Relaxed structures: KAg2SbSe4

One point defect at a time was put into KAg2SbSe4: K vacancy; Se vacancy; Ag vacancy. The perfect cell has 32 atoms. Its lattice was held, and the atoms relaxed.

KAg2SbSe4 (I-42m), relaxed in r2SCAN:
{"group": "I-42m", "cell": {"a": 7.162, "c": 9.013}, "sites": [["Ag", "4d", 0, 0.5, 0.25], ["K", "2a", 0, 0, 0], ["Sb", "2b", 0, 0, 0.5], ["Se", "8i", 0.2025, 0.2025, 0.6589]]}

A neutral K vacancy in KAg2SbSe4 (I-42m), 32-atom cell, relaxed in r2SCAN:
{"group": "I-4m2", "cell": {"a": 10.129, "c": 18.026}, "sites": [["Ag", "16j", 0.2454, 0.2463, 0.878], ["K", "2b", 0, 0, 0.5], ["K", "2c", 0, 0.5, 0.25], ["K", "2d", 0, 0.5, 0.75], ["Sb", "4e", 0, 0, 0.2535], ["Sb", "4f", 0, 0.5, 0.0003], ["Se", "8i", 0, 0.2027, 0.6655], ["Se", "8i", 0, 0.2034, 0.175], ["Se", "8i", 0, 0.2895, 0.9275], ["Se", "8i", 0, 0.2991, 0.4179]]}

A neutral K vacancy in KAg2SbSe4 (I-42m), 32-atom cell, relaxed in PBEsol:
{"group": "I-4m2", "cell": {"a": 9.916, "c": 18.3}, "sites": [["Ag", "16j", 0.2418, 0.2475, 0.8778], ["K", "2b", 0, 0, 0.5], ["K", "2c", 0, 0.5, 0.25], ["K", "2d", 0, 0.5, 0.75], ["Sb", "4e", 0, 0, 0.2537], ["Sb", "4f", 0, 0.5, 0.0034], ["Se", "8i", 0, 0.2061, 0.174], ["Se", "8i", 0, 0.2065, 0.6644], ["Se", "8i", 0, 0.2825, 0.9324], ["Se", "8i", 0, 0.2952, 0.4146]]}

A neutral Se vacancy in KAg2SbSe4 (I-42m), 32-atom cell, relaxed in r2SCAN:
31
Lattice="7.1624 -7.1624 0 -7.1624 -7.1624 0 0 7.1624 -9.0128" pbc="T T T"
Sb 3.518 -3.644 -8.957
Sb -3.536 -3.536 -9.001
Se -2.142 -5.059 -7.55
Se -5.059 -2.142 -7.55
Se 2.064 -2.232 -7.464
Se -2.232 2.064 -7.464
Ag -0.23 -3.343 -7.238
Ag -3.343 -0.23 -7.238
Ag 3.585 -0.068 -6.435
Ag -0.068 3.585 -6.435
Se 1.407 1.407 -5.952
Se 5.815 -1.347 -5.918
Se -1.522 -1.522 -5.744
Sb 0.268 -6.894 -4.715
K 3.625 -3.537 -4.53
K -3.641 -3.641 -4.359
Sb -0.019 -0.019 -4.447
Se 1.406 -8.565 -3.148
Se -1.403 -5.756 -3.148
Se 5.699 -5.719 -3.019
Se 1.443 -1.463 -3.019
Ag 0.011 -10.694 -2.316
Ag -3.531 -7.152 -2.316
Ag 3.532 -7.231 -2.291
Ag -0.069 -3.631 -2.291
Se 2.217 -4.946 -1.501
Se -2.049 -9.211 -1.351
Se -5.081 -5.081 -1.39
Se -2.182 -2.182 -1.34
K 0.115 -7.048 -0.091
K -0.075 -0.075 -0.038

A neutral Se vacancy in KAg2SbSe4 (I-42m), 32-atom cell, relaxed in PBEsol:
31
Lattice="7.012 -7.012 0 -7.012 -7.012 0 0 7.012 -9.1499" pbc="T T T"
Sb 3.44 -3.572 -9.126
Sb -3.418 -3.418 -9.111
Se -2.059 -4.983 -7.651
Se -4.983 -2.059 -7.651
Se 2.011 -2.124 -7.612
Se -2.124 2.011 -7.612
Ag -0.271 -3.154 -7.274
Ag -3.154 -0.271 -7.274
Ag 3.518 -0.055 -6.637
Ag -0.055 3.518 -6.637
Se 5.734 -1.278 -6.065
Se 1.349 1.349 -6.107
Se -1.583 -1.583 -5.687
Sb 0.292 -6.72 -4.732
K 3.562 -3.45 -4.733
Sb -0.026 -0.026 -4.484
K -3.66 -3.66 -4.384
Se 1.346 -8.441 -3.16
Se -1.429 -5.666 -3.16
Se 5.495 -5.587 -3.06
Se 1.425 -1.517 -3.06
Ag -0.075 -10.518 -2.28
Ag -3.506 -7.087 -2.28
Ag 3.402 -7.102 -2.322
Ag -0.09 -3.61 -2.322
Se 2.255 -4.757 -1.645
Se -5.004 -5.004 -1.463
Se -2.113 -2.113 -1.397
Se -1.89 -8.902 -1.247
K 0.232 -6.78 -0.124
K -0.065 -0.065 -0.057

A neutral Ag vacancy in KAg2SbSe4 (I-42m), 32-atom cell, relaxed in r2SCAN:
{"group": "I-4", "cell": {"a": 10.129, "c": 18.026}, "sites": [["Ag", "2a", 0, 0, 0], ["Ag", "2b", 0, 0, 0.5], ["Ag", "2c", 0, 0.5, 0.25], ["Ag", "4e", 0, 0, 0.2785], ["Ag", "4f", 0, 0.5, 0.0007], ["K", "8g", 0.2404, 0.2503, 0.8732], ["Sb", "8g", 0.244, 0.7512, 0.3733], ["Se", "8g", 0.0416, 0.7488, 0.4541], ["Se", "8g", 0.0481, 0.2476, 0.7062], ["Se", "8g", 0.0498, 0.2508, 0.2075], ["Se", "8g", 0.0561, 0.7512, 0.9563]]}

A neutral Ag vacancy in KAg2SbSe4 (I-42m), 32-atom cell, relaxed in PBEsol:
{"group": "I-4", "cell": {"a": 9.916, "c": 18.3}, "sites": [["Ag", "2a", 0, 0, 0], ["Ag", "2b", 0, 0, 0.5], ["Ag", "2c", 0, 0.5, 0.25], ["Ag", "4e", 0, 0, 0.274], ["Ag", "4f", 0, 0.5, 0.0009], ["K", "8g", 0.2389, 0.2506, 0.8728], ["Sb", "8g", 0.2433, 0.7515, 0.372], ["Se", "8g", 0.0364, 0.7493, 0.4527], ["Se", "8g", 0.0451, 0.2497, 0.7085], ["Se", "8g", 0.0463, 0.2495, 0.2095], ["Se", "8g", 0.0545, 0.7509, 0.9566]]}
